Computed properties of W4MoCAs4 (P3m1)

W4MoCAs4 was built from W4MoCN4 (P3m1; itself made from WN by substitution) by replacing N by As.

Structure relaxed by r2SCAN in the program VASP. Relaxed separately: PBEsol (GPAW) and the machine-learned potential PET-MAD-S 1.6.

Computing times, on virtual CPUs of a shared server
Method | k-points | One run
r2SCAN (VASP) | 12×12×2 | not given
r2SCAN (GPAW) | 12×12×2 | 5.2 min on 8 CPUs
PBEsol (GPAW) | 12×12×2 | 2.3 min on 8 CPUs
SCAN (VASP) | 12×12×2 | not given
PET-MAD-S 1.6 | n/a | under 1 s on 1 CPU
One run is the wall time to compute the 10-atom cell from scratch, at fixed geometry with those k-points, plus any analysis of its bands, orbitals and charges, which differs between methods.

The density of states is a broadened average over interpolated bands, and can be 20% or more from the value at the Fermi level itself. The formation energy's elemental references include diamond-cubic C.

The crystal is trigonal (P3m1). Its primitive cell in fractional coordinates:
a, b, c = 3.23, 3.23, 16.521 Å; α, β, γ = 90°, 90°, 120°
C 0 0 0.5985
As 0 0 0.9955
As 0 0 0.2047
As 0 0 0.4141
As 0 0 0.7859
Mo 0.3333 0.6667 0.6822
W 0.3333 0.6667 0.1
W 0.3333 0.6667 0.308
W 0.3333 0.6667 0.5191
W 0.3333 0.6667 0.8921

At 0 K, PET-MAD-S 1.6 finds no imaginary vibration in a supercell of 40 atoms. In r2SCAN it is unstable against its elements.

Property | r2SCAN | PBEsol | PET-MAD-S 1.6
Formation energy (eV/atom) | 0.126 | 0.080 | 0.139
Volume per atom (Å³) | 14.93 | 14.65 | 14.79
Bulk modulus (GPa) | n/a | n/a | 200
Density of states at E_F (states/eV per atom) | 0.39 | 0.48 | n/a

It has no band gap in r2SCAN, and the states at the Fermi level are mainly W d.